Orthorhombic Y2Ge3 from first principles

The starting structure is a calculated one from the Alexandria database (agm005530842).

Our DFT code relaxed the cell in r2SCAN, with our DFT code's soft PAW datasets, plane waves to 500 eV, Gaussian smearing of 0.1 eV. A copy was also relaxed with PBEsol (our DFT code) and the machine-learned potential PET-OMat-S.

Computing times, on virtual CPUs of a shared AMD EPYC server
Method | k-points | One run
r2SCAN (our DFT code) | 11×11×11 | 83 s on 1 CPU
r2SCAN (GPAW) | 11×11×11 | not given
PBEsol (our DFT code) | 11×11×11 | 65 s on 1 CPU
r2SCAN+SOC (our DFT code) | 11×11×11 | 2.2 min on 2 CPUs
HSE06 (our DFT code) | 10×10×10 | 48 s on 12 CPUs
PET-OMat-S | n/a | under 1 s on 1 CPU
One run is the wall time to compute the 5-atom cell from scratch, at fixed geometry with those k-points, plus any analysis of its bands, orbitals and charges, which differs between methods.

The density of states is a broadened average over interpolated bands, and can be 20% or more from the value at the Fermi level itself.

Property | r2SCAN | PBEsol | PET-OMat-S
Formation energy (eV/atom) | −0.816 | −0.829 | −0.762
Volume per atom (Å³) | 21.80 | 21.07 | 22.05
Bulk modulus (GPa) | n/a | 82 | 72
Density of states at E_F (states/eV per atom) | 0.34 | 0.35 | n/a
Shear modulus (GPa) | n/a | 52 | 46
Debye temperature from elasticity (K) | n/a | 345 | 328
Highest phonon at Γ (cm⁻¹) | n/a | 240 | 233

It has no band gap in r2SCAN, and the states at the Fermi level are mainly Y d and Ge p. It has none in HSE06 either.

At 0 K, PBEsol finds no imaginary vibration at the zone centre, though PET-OMat-S finds a vibration that is very soft or unstable.

The crystal is orthorhombic (Immm). Its primitive cell in extended XYZ format, in Å:
5
Lattice="-2.0298 3.2085 4.1836 2.0298 -3.2085 4.1836 2.0298 3.2085 -4.1836" pbc="T T T"
Ge 2.03 0 0
Ge 0 1.938 0
Ge 0 4.479 0
Y 0 0 2.286
Y 0 0 6.082